Relaxed structures: RuSi

Films of RuSi with (110) faces were cut to different thicknesses. Each has the bulk's composition, and bare surfaces. The in-plane lattice was held at the bulk's, and all atoms relaxed.

The (110) surface of RuSi (Pm-3m), 4.2 Å film, relaxed in PBE (Quantum ESPRESSO):
4
Lattice="2.9353 0 0 0 4.1511 0 0 0 15.079" pbc="T T F"
Ru 0 2.076 6.531
Si 1.468 0 6.558
Ru 0 0 8.548
Si 1.468 2.076 8.521

The (110) surface of RuSi (Pm-3m), 6.2 Å film, relaxed in PBE (Quantum ESPRESSO):
6
Lattice="2.9353 0 0 0 4.1511 0 0 0 17.158" pbc="T T F"
Si 1.468 0 6.485
Ru 0 2.076 6.598
Ru 0 0 8.579
Si 1.468 2.076 8.579
Ru 0 2.076 10.56
Si 1.468 0 10.673

The (110) surface of RuSi (Pm-3m), 8.3 Å film, relaxed in PBE (Quantum ESPRESSO):
8
Lattice="2.9353 0 0 0 4.1511 0 0 0 19.2369" pbc="T T F"
Si 1.468 0 6.49
Ru 0 2.076 6.59
Si 1.468 2.076 8.543
Ru 0 0 8.63
Ru 0 2.076 10.607
Si 1.468 0 10.694
Ru 0 0 12.647
Si 1.468 2.076 12.747

The (110) surface of RuSi (Pm-3m), 10.4 Å film, relaxed in PBE (Quantum ESPRESSO):
10
Lattice="2.9353 0 0 0 4.1511 0 0 0 21.3159" pbc="T T F"
Si 1.468 0 6.475
Ru 0 2.076 6.593
Si 1.468 2.076 8.55
Ru 0 0 8.628
Si 1.468 0 10.658
Ru 0 2.076 10.658
Ru 0 0 12.688
Si 1.468 2.076 12.766
Ru 0 2.076 14.723
Si 1.468 0 14.841
